Relaxed structures: Ti4AgCu3

Biaxial strain was applied to Ti4AgCu3 in the (001) plane. Positive strain is tensile. Indices refer to the conventional cell of the ordered crystal (Amm2). On the tetragonal axes of the simpler crystal in which Cu and Ag aren't told apart, (001) is of the type {001}. The atoms and the rest of the lattice relaxed, so that the only stress is the imposed one.

Ti4AgCu3 (Amm2), -1% biaxial strain in the (001) plane, relaxed in PBEsol (VASP):
{"group": "Amm2", "cell": {"a": 3.08, "b": 6.188, "c": 12.062}, "sites": [["Ag", "2a", 0, 0, 0.6958], ["Cu", "2a", 0, 0, 0.1946], ["Cu", "4e", 0.5, 0.2317, 0.3093], ["Ti", "2a", 0, 0, 0.431], ["Ti", "2a", 0, 0, 0.9248], ["Ti", "4e", 0.5, 0.2395, 0.0676]]}

Ti4AgCu3 (Amm2), +1% biaxial strain in the (001) plane, relaxed in PBEsol (VASP):
{"group": "Amm2", "cell": {"a": 3.142, "b": 6.314, "c": 11.772}, "sites": [["Ag", "2a", 0, 0, 0.6949], ["Cu", "2a", 0, 0, 0.1941], ["Cu", "4e", 0.5, 0.2326, 0.3095], ["Ti", "2a", 0, 0, 0.4298], ["Ti", "2a", 0, 0, 0.9257], ["Ti", "4e", 0.5, 0.2396, 0.0682]]}

Ti4AgCu3 (Amm2), +2% biaxial strain in the (001) plane, relaxed in PBEsol (VASP):
{"group": "Amm2", "cell": {"a": 3.173, "b": 6.376, "c": 11.649}, "sites": [["Ag", "2a", 0, 0, 0.6945], ["Cu", "2a", 0, 0, 0.1938], ["Cu", "4e", 0.5, 0.233, 0.3097], ["Ti", "2a", 0, 0, 0.4293], ["Ti", "2a", 0, 0, 0.9261], ["Ti", "4e", 0.5, 0.2396, 0.0685]]}

Ti4AgCu3 (Amm2), +2% biaxial strain in the (001) plane, other dimensions held, relaxed in PBEsol (VASP):
{"group": "Amm2", "cell": {"a": 3.173, "b": 6.376, "c": 11.909}, "sites": [["Ag", "2a", 0, 0, 0.695], ["Cu", "2a", 0, 0, 0.1941], ["Cu", "4e", 0.5, 0.2325, 0.3095], ["Ti", "2a", 0, 0, 0.4296], ["Ti", "2a", 0, 0, 0.9257], ["Ti", "4e", 0.5, 0.2396, 0.0682]]}
